Computed properties of Sc2TaNbO8 (C222)

This crystal was built from ScTaO4 (I-4m2; itself made from NbO2 by substitution) by replacing 50% of the Ta by Nb in an ordered pattern.

The geometry is from PBEsol (VASP, 520 eV cutoff) under symmetry constraints. Single-point runs followed with the hybrid HSE06 (VASP). Values from the machine-learned potential MACE-MPA-0 follow a separate relaxation.

Computing times, on virtual CPUs of a shared server
Method | k-points | One run
PBEsol (VASP) | 6×5×6 | 3.6 min on 2 CPUs
mBJ (VASP) | 6×5×6 | 26 min on 4 CPUs
HSE06 (VASP) | 3×3×3 | 7.8 min on 8 CPUs
MACE-MPA-0 | n/a | under 1 s on 1 CPU
One run is the wall time to compute the 12-atom cell from scratch, at fixed geometry with those k-points, plus any analysis of its bands, orbitals and charges, which differs between methods.

The HSE06 k-mesh misses a band edge, which was reached by a step of 0.11 eV along the PBEsol bands. A static permittivity above about 25 can be sensitive to the pseudopotential for Ta. Programs then differ by 10 to 40%, and two that agree can share an error.

data_Sc2TaNbO8
_symmetry_space_group_name_H-M 'C222'
_symmetry_Int_Tables_number 21
_cell_length_a 5.551
_cell_length_b 10.189
_cell_length_c 5.551
_cell_angle_alpha 90
_cell_angle_beta 90
_cell_angle_gamma 90
loop_
_atom_site_label
_atom_site_fract_x
_atom_site_fract_y
_atom_site_fract_z
O1 0.25 0.5316 0.2499
O2 0 0.3063 0.5
O3 0 0.1927 0
Sc1 0.25 0.25 0.75
Nb1 0 0 0
Ta1 0 0.5 0.5

At 0 K, PBEsol finds no imaginary vibration at the zone centre.

Band gap (eV): PBEsol gives 2.33, HSE06 gives 3.74
Formation energy (eV/atom): PBEsol gives −3.218, MACE-MPA-0 gives −3.265
Volume per atom (Å³): PBEsol gives 13.08, MACE-MPA-0 gives 13.59
Mean static permittivity: PBEsol gives 59.1

In PBEsol the gap is nearly direct in this ordered cell; the valence edge is mainly O p; the conduction edge is mainly Nb d and Ta d.